Relaxed structures: Ba2LaRuO6

In Ba2LaRuO6, one La atom in 4 was replaced by Mg or Ra. All runs used one cell of 40 atoms, in which the atoms and the lattice relaxed.

Mg substituting for La in Ba2LaRuO6 (P-1), 1 in 4, spin-polarized, not the ground state, relaxed in PBEsol:
{"group": "P-1", "cell": {"a": 8.427, "b": 8.433, "c": 10.246, "alpha": 114.05, "beta": 114.0, "gamma": 90.36}, "sites": [["Ba", "2i", 0.1193, 0.1207, 0.7617], ["Ba", "2i", 0.122, 0.6439, 0.7636], ["Ba", "2i", 0.356, 0.3572, 0.2393], ["Ba", "2i", 0.3571, 0.8828, 0.2392], ["La", "1e", 0.5, 0.5, 0], ["La", "2i", 0.2507, 0.7502, 0.4998], ["Mg", "1a", 0, 0, 0], ["O", "2i", 0.0025, 0.2225, 0.4629], ["O", "2i", 0.0051, 0.2687, 0.0096], ["O", "2i", 0.083, 0.6254, 0.2266], ["O", "2i", 0.1388, 0.1118, 0.249], ["O", "2i", 0.2224, 0.4605, 0.4638], ["O", "2i", 0.2429, 0.5177, 0.0302], ["O", "2i", 0.2586, 0.9937, 0.9893], ["O", "2i", 0.259, 0.0261, 0.503], ["O", "2i", 0.3328, 0.3799, 0.7165], ["O", "2i", 0.4011, 0.8582, 0.7732], ["O", "2i", 0.4769, 0.264, 0.5038], ["O", "2i", 0.4865, 0.2136, 0.9713], ["Ru", "1c", 0, 0.5, 0], ["Ru", "1d", 0.5, 0, 0], ["Ru", "2i", 0.2415, 0.2466, 0.4886]]}

Mg substituting for La in Ba2LaRuO6 (P-1), 1 in 4, spin-polarized, not the ground state, relaxed in HSE06:
{"group": "P-1", "cell": {"a": 8.416, "b": 8.454, "c": 10.339, "alpha": 114.08, "beta": 113.87, "gamma": 90.04}, "sites": [["Ba", "2i", 0.1189, 0.1226, 0.766], ["Ba", "2i", 0.1216, 0.6469, 0.7638], ["Ba", "2i", 0.3519, 0.3548, 0.2351], ["Ba", "2i", 0.3563, 0.8834, 0.2352], ["La", "1e", 0.5, 0.5, 0], ["La", "2i", 0.2501, 0.7501, 0.4997], ["Mg", "1a", 0, 0, 0], ["O", "2i", 0.0058, 0.2656, 0.0022], ["O", "2i", 0.0142, 0.2039, 0.4758], ["O", "2i", 0.1042, 0.6161, 0.2272], ["O", "2i", 0.1298, 0.124, 0.2514], ["O", "2i", 0.2063, 0.4677, 0.4833], ["O", "2i", 0.2324, 0.511, 0.0091], ["O", "2i", 0.2621, 0.9942, 0.9966], ["O", "2i", 0.2803, 0.0201, 0.4902], ["O", "2i", 0.3485, 0.3598, 0.7141], ["O", "2i", 0.3914, 0.882, 0.7727], ["O", "2i", 0.4657, 0.2791, 0.4869], ["O", "2i", 0.4913, 0.2257, 0.9956], ["Ru", "1c", 0, 0.5, 0], ["Ru", "1d", 0.5, 0, 0], ["Ru", "2i", 0.2445, 0.2458, 0.4908]]}

Ra substituting for La in Ba2LaRuO6 (P-1), 1 in 4, spin-polarized, not the ground state, relaxed in PBEsol:
{"group": "P-1", "cell": {"a": 8.555, "b": 8.56, "c": 10.346, "alpha": 65.75, "beta": 66.53, "gamma": 88.62}, "sites": [["Ba", "2i", 0.1168, 0.6132, 0.2579], ["Ba", "2i", 0.1365, 0.1394, 0.2399], ["Ba", "2i", 0.3836, 0.376, 0.7443], ["Ba", "2i", 0.3845, 0.8818, 0.7414], ["La", "1e", 0.5, 0.5, 0], ["La", "2i", 0.2457, 0.7538, 0.4999], ["O", "2i", 0.0452, 0.2737, 0.4551], ["O", "2i", 0.0516, 0.3189, 0.9372], ["O", "2i", 0.1143, 0.1082, 0.7059], ["O", "2i", 0.13, 0.6667, 0.7767], ["O", "2i", 0.2126, 0.4946, 0.03], ["O", "2i", 0.232, 0.4661, 0.5256], ["O", "2i", 0.28, 0.0454, 0.4545], ["O", "2i", 0.3206, 0.0356, 0.933], ["O", "2i", 0.3347, 0.8649, 0.2229], ["O", "2i", 0.3925, 0.3964, 0.2698], ["O", "2i", 0.4677, 0.2373, 0.5248], ["O", "2i", 0.4771, 0.2138, 0.0277], ["Ra", "1a", 0, 0, 0], ["Ru", "1c", 0, 0.5, 0], ["Ru", "1d", 0.5, 0, 0], ["Ru", "2i", 0.2533, 0.2525, 0.4941]]}

Ra substituting for La in Ba2LaRuO6 (P-1), 1 in 4, spin-polarized, not the ground state, relaxed in r2SCAN:
{"group": "P-1", "cell": {"a": 8.624, "b": 8.633, "c": 10.445, "alpha": 65.78, "beta": 66.47, "gamma": 88.79}, "sites": [["Ba", "2i", 0.1175, 0.614, 0.2571], ["Ba", "2i", 0.1359, 0.1388, 0.2407], ["Ba", "2i", 0.3837, 0.3765, 0.744], ["Ba", "2i", 0.3844, 0.8804, 0.7417], ["La", "1e", 0.5, 0.5, 0], ["La", "2i", 0.2457, 0.7539, 0.4996], ["O", "2i", 0.0448, 0.2731, 0.4575], ["O", "2i", 0.0487, 0.3178, 0.9414], ["O", "2i", 0.1171, 0.1124, 0.7055], ["O", "2i", 0.1282, 0.6632, 0.7772], ["O", "2i", 0.2133, 0.4959, 0.028], ["O", "2i", 0.2346, 0.467, 0.5231], ["O", "2i", 0.2776, 0.0445, 0.4574], ["O", "2i", 0.3202, 0.0325, 0.9364], ["O", "2i", 0.3369, 0.8672, 0.2223], ["O", "2i", 0.3917, 0.394, 0.2695], ["O", "2i", 0.4684, 0.238, 0.5228], ["O", "2i", 0.4779, 0.2144, 0.0258], ["Ra", "1a", 0, 0, 0], ["Ru", "1c", 0, 0.5, 0], ["Ru", "1d", 0.5, 0, 0], ["Ru", "2i", 0.2535, 0.2527, 0.4939]]}

Ra substituting for La in Ba2LaRuO6 (P-1), 1 in 4, spin-polarized, not the ground state, relaxed in HISS:
{"group": "P-1", "cell": {"a": 8.561, "b": 8.57, "c": 10.394, "alpha": 65.84, "beta": 66.51, "gamma": 88.88}, "sites": [["Ba", "2i", 0.1171, 0.6137, 0.2582], ["Ba", "2i", 0.135, 0.138, 0.2421], ["Ba", "2i", 0.3848, 0.3774, 0.7424], ["Ba", "2i", 0.3848, 0.8802, 0.7406], ["La", "1e", 0.5, 0.5, 0], ["La", "2i", 0.2457, 0.754, 0.4996], ["O", "2i", 0.0453, 0.2728, 0.4584], ["O", "2i", 0.0491, 0.3193, 0.9426], ["O", "2i", 0.1186, 0.1144, 0.7049], ["O", "2i", 0.1268, 0.6619, 0.7788], ["O", "2i", 0.2114, 0.4975, 0.0276], ["O", "2i", 0.2357, 0.4669, 0.5218], ["O", "2i", 0.2766, 0.045, 0.4586], ["O", "2i", 0.3218, 0.031, 0.9372], ["O", "2i", 0.338, 0.8686, 0.2204], ["O", "2i", 0.3913, 0.3932, 0.2697], ["O", "2i", 0.4681, 0.2384, 0.5219], ["O", "2i", 0.4775, 0.2128, 0.0253], ["Ra", "1a", 0, 0, 0], ["Ru", "1c", 0, 0.5, 0], ["Ru", "1d", 0.5, 0, 0], ["Ru", "2i", 0.2533, 0.2526, 0.4941]]}
